Relaxed structures: LaRu2GeP

One point defect at a time was put into LaRu2GeP: Ru vacancy; Ge-on-Ru antisite; La interstitial. The perfect cell has 25 atoms. Its lattice was held, and the atoms relaxed.

A neutral Ru vacancy in LaRu2GeP (I4mm), 25-atom cell, relaxed in r2SCAN:
24
Lattice="-6.2667 -2.0889 5.1368 -2.0889 6.2667 -5.1368 -6.2667 -2.0889 -5.1368" pbc="T T T"
Ru -8.363 2.061 -7.783
Ru -6.318 4.162 -7.823
Ge -8.371 4.166 -6.495
La -6.267 2.089 -5.164
La -10.425 2.104 -5.07
P -12.533 0 -3.706
P -8.34 -0.012 -3.669
P -4.193 4.189 -3.669
P -4.159 0.002 -3.629
Ru -6.252 -0.01 -2.653
Ru -8.307 2.077 -2.662
Ru -4.226 2.1 -2.662
Ru -6.281 4.188 -2.653
Ru -8.356 -2.089 -2.638
Ru -10.437 0.028 -2.646
Ge -2.085 1.933 -1.562
Ge -10.448 2.245 -1.562
Ge -10.429 -2.077 -1.359
Ge -6.267 2.089 -1.333
La -4.12 -0.004 -0.021
La -0.058 0.004 -0.021
La -8.375 -0.015 0.067
P -6.285 -2.091 1.508
Ru -6.215 0.016 2.45

A neutral Ru vacancy in LaRu2GeP (I4mm), 25-atom cell, relaxed in PBEsol:
24
Lattice="-6.2238 -2.0746 5.0494 -2.0746 6.2238 -5.0494 -6.2238 -2.0746 -5.0494" pbc="T T T"
Ru -8.308 2.05 -7.65
Ru -6.276 4.133 -7.683
La -6.224 2.075 -5.084
La -10.355 2.088 -4.99
P -12.448 0 -3.665
P -8.283 -0.017 -3.654
P -4.164 4.166 -3.654
P -4.11 0.003 -3.586
Ru -8.298 -2.075 -2.6
Ru -10.363 0.024 -2.601
Ru -6.208 -0.009 -2.617
Ru -8.248 2.055 -2.622
Ru -4.2 2.094 -2.622
Ru -6.24 4.159 -2.617
Ge -2.075 1.912 -1.499
Ge -10.373 2.237 -1.499
Ge -10.353 -2.067 -1.292
Ge -6.244 -2.082 -1.292
Ge -6.224 2.075 -1.276
La -4.106 -0.003 -0.019
La -0.043 0.003 -0.019
La -8.317 -0.013 0.059
P -6.263 -2.077 1.464
Ru -6.171 0.017 2.416

A neutral Ru vacancy in LaRu2GeP (I4mm), 25-atom cell, relaxed in r2SCAN+SOC:
24
Lattice="-6.2663 -2.0888 5.1368 -2.0888 6.2663 -5.1368 -6.2663 -2.0888 -5.1368" pbc="T T T"
Ru -8.363 2.06 -7.783
Ru -6.317 4.163 -7.823
Ge -8.371 4.166 -6.496
La -6.266 2.089 -5.164
La -10.425 2.104 -5.07
P -12.533 0 -3.706
P -8.34 -0.012 -3.671
P -4.193 4.189 -3.671
P -4.161 0.003 -3.631
Ru -6.252 -0.009 -2.653
Ru -8.307 2.077 -2.661
Ru -4.225 2.1 -2.661
Ru -6.28 4.187 -2.653
Ru -8.355 -2.089 -2.638
Ru -10.436 0.028 -2.647
Ge -2.085 1.934 -1.559
Ge -10.447 2.244 -1.559
Ge -10.428 -2.077 -1.359
Ge -6.266 2.089 -1.331
La -4.122 -0.004 -0.021
La -0.056 0.004 -0.021
La -8.374 -0.016 0.066
P -6.283 -2.091 1.506
Ru -6.216 0.015 2.45

A neutral Ge-on-Ru antisite in LaRu2GeP (I4mm), 25-atom cell, relaxed in r2SCAN:
25
Lattice="-6.2667 -2.0889 5.1368 -2.0889 6.2667 -5.1368 -6.2667 -2.0889 -5.1368" pbc="T T T"
Ru -8.354 2.094 -7.809
Ru -6.324 4.172 -7.841
Ge -8.36 4.168 -6.481
La -6.267 2.089 -5.154
La -10.438 2.068 -5.093
P -4.371 -0.01 -3.767
P -8.163 4.187 -3.767
P -12.533 0 -3.734
P -8.359 -0.001 -3.655
P -4.174 4.179 -3.655
Ru -10.446 -0.005 -2.673
Ru -8.31 2.101 -2.671
Ru -4.224 2.077 -2.671
Ru -8.356 -2.089 -2.636
Ru -6.303 -0.005 -2.611
Ru -6.231 4.183 -2.611
Ge -10.456 2.042 -1.387
Ge -2.077 2.136 -1.387
Ge -10.44 -2.079 -1.344
Ge -6.267 2.089 -1.311
La -8.363 0.021 0.044
La -4.129 0.004 -0.02
La -0.049 -0.004 -0.02
Ge -8.356 -2.089 2.396
Ru -6.21 0.006 2.432

A neutral Ge-on-Ru antisite in LaRu2GeP (I4mm), 25-atom cell, relaxed in PBEsol:
25
Lattice="-6.2238 -2.0746 5.0494 -2.0746 6.2238 -5.0494 -6.2238 -2.0746 -5.0494" pbc="T T T"
Ru -8.297 2.08 -7.68
Ru -6.266 4.147 -7.698
Ge -8.304 4.142 -6.345
La -6.224 2.075 -5.066
La -10.377 2.063 -5.019
P -12.448 0 -3.691
P -4.314 -0.008 -3.735
P -8.134 4.157 -3.735
P -8.303 0.002 -3.643
P -4.145 4.148 -3.643
Ru -8.298 -2.075 -2.608
Ru -10.375 -0.006 -2.63
Ru -6.253 -0.003 -2.586
Ru -8.267 2.087 -2.626
Ru -4.181 2.063 -2.626
Ru -6.195 4.152 -2.586
Ge -10.368 -2.067 -1.296
Ge -10.38 2.007 -1.296
Ge -6.224 2.075 -1.269
Ge -2.068 2.142 -1.296
La -8.294 0.012 0.031
La -4.116 0.008 -0.018
La -0.033 -0.008 -0.018
Ge -8.298 -2.075 2.401
Ru -6.182 0.002 2.401

A neutral Ge-on-Ru antisite in LaRu2GeP (I4mm), 25-atom cell, relaxed in r2SCAN+SOC:
25
Lattice="-6.2663 -2.0888 5.1368 -2.0888 6.2663 -5.1368 -6.2663 -2.0888 -5.1368" pbc="T T T"
Ru -8.353 2.095 -7.809
Ru -6.325 4.17 -7.841
Ge -8.359 4.168 -6.479
La -6.266 2.089 -5.155
La -10.436 2.067 -5.092
P -4.371 -0.01 -3.766
P -8.162 4.187 -3.766
P -12.533 0 -3.734
P -8.359 -0.002 -3.655
P -4.174 4.18 -3.655
Ru -10.445 -0.006 -2.672
Ru -8.308 2.1 -2.671
Ru -4.225 2.078 -2.671
Ru -8.355 -2.089 -2.634
Ru -6.302 -0.005 -2.611
Ru -6.23 4.183 -2.611
Ge -10.455 2.044 -1.389
Ge -2.077 2.134 -1.389
Ge -10.44 -2.079 -1.342
Ge -6.266 2.089 -1.309
La -8.363 0.021 0.045
La -4.128 0.004 -0.02
La -0.05 -0.004 -0.02
Ge -8.355 -2.089 2.392
Ru -6.208 0.007 2.433

A neutral La interstitial in LaRu2GeP (I4mm), 25-atom cell, relaxed in r2SCAN:
26
Lattice="-6.2667 -2.0889 5.1368 -2.0889 6.2667 -5.1368 -6.2667 -2.0889 -5.1368" pbc="T T T"
Ru -8.372 2.067 -7.799
Ru -6.278 4.19 -7.831
La -6.267 0 -5.17
La -6.344 2.756 -5.172
La -10.445 2.089 -5.113
P -4.178 4.178 -3.763
P -8.578 0.029 -3.665
P -3.955 -0.029 -3.665
P -12.516 -0.018 -3.649
Ru -8.298 -2.076 -2.847
Ru -4.236 2.076 -2.847
Ru -8.344 2.077 -2.694
Ru -6.25 4.2 -2.662
Ru -10.503 -0.017 -2.562
Ru -6.267 0 -2.648
Ge -6.343 -2.076 -1.45
Ge -6.19 2.076 -1.45
Ge -10.161 -2.113 -1.442
Ge -10.445 2.089 -1.411
Ge -2.373 2.113 -1.442
La -8.324 -0.062 -0.004
La -4.21 0.062 -0.004
La -8.278 3.51 -0.035
P -6.284 -2.071 1.487
Ru -6.267 0 2.474
Ru -8.297 -2.072 2.575

A neutral La interstitial in LaRu2GeP (I4mm), 25-atom cell, relaxed in PBEsol:
26
Lattice="-6.2238 -2.0746 5.0494 -2.0746 6.2238 -5.0494 -6.2238 -2.0746 -5.0494" pbc="T T T"
Ru -8.314 2.052 -7.651
Ru -6.241 4.161 -7.714
La -6.224 0 -5.086
La -6.279 2.713 -5.088
La -10.373 2.075 -5.029
P -4.149 4.149 -3.71
P -12.44 -0.019 -3.634
P -8.526 0.024 -3.636
P -3.922 -0.024 -3.636
Ru -8.231 -2.06 -2.795
Ru -4.216 2.06 -2.795
Ru -8.281 2.063 -2.665
Ru -6.224 0 -2.59
Ru -6.208 4.172 -2.602
Ru -10.44 -0.02 -2.531
Ge -10.076 -2.089 -1.375
Ge -6.297 -2.061 -1.37
Ge -10.373 2.075 -1.374
Ge -6.15 2.061 -1.37
Ge -2.372 2.089 -1.375
La -8.27 -0.031 -0.007
La -4.178 0.031 -0.007
La -8.243 3.51 -0.038
P -6.231 -2.055 1.415
Ru -6.224 0 2.424
Ru -8.231 -2.055 2.519

A neutral La interstitial in LaRu2GeP (I4mm), 25-atom cell, relaxed in r2SCAN+SOC:
26
Lattice="-6.2663 -2.0888 5.1368 -2.0888 6.2663 -5.1368 -6.2663 -2.0888 -5.1368" pbc="T T T"
Ru -8.371 2.067 -7.796
Ru -6.278 4.19 -7.832
La -6.266 0 -5.17
La -6.342 2.756 -5.172
La -10.444 2.089 -5.113
P -4.178 4.178 -3.762
P -12.516 -0.017 -3.652
P -8.577 0.028 -3.666
P -3.956 -0.028 -3.666
Ru -8.296 -2.076 -2.846
Ru -4.236 2.076 -2.846
Ru -8.343 2.077 -2.696
Ru -6.25 4.2 -2.659
Ru -10.502 -0.018 -2.563
Ru -6.266 0 -2.645
Ge -10.16 -2.111 -1.442
Ge -6.342 -2.075 -1.447
Ge -10.444 2.089 -1.413
Ge -6.19 2.075 -1.447
Ge -2.372 2.111 -1.442
La -8.325 -0.061 -0.004
La -4.208 0.061 -0.004
La -8.28 3.51 -0.035
P -6.283 -2.071 1.485
Ru -6.266 0 2.47
Ru -8.297 -2.071 2.574
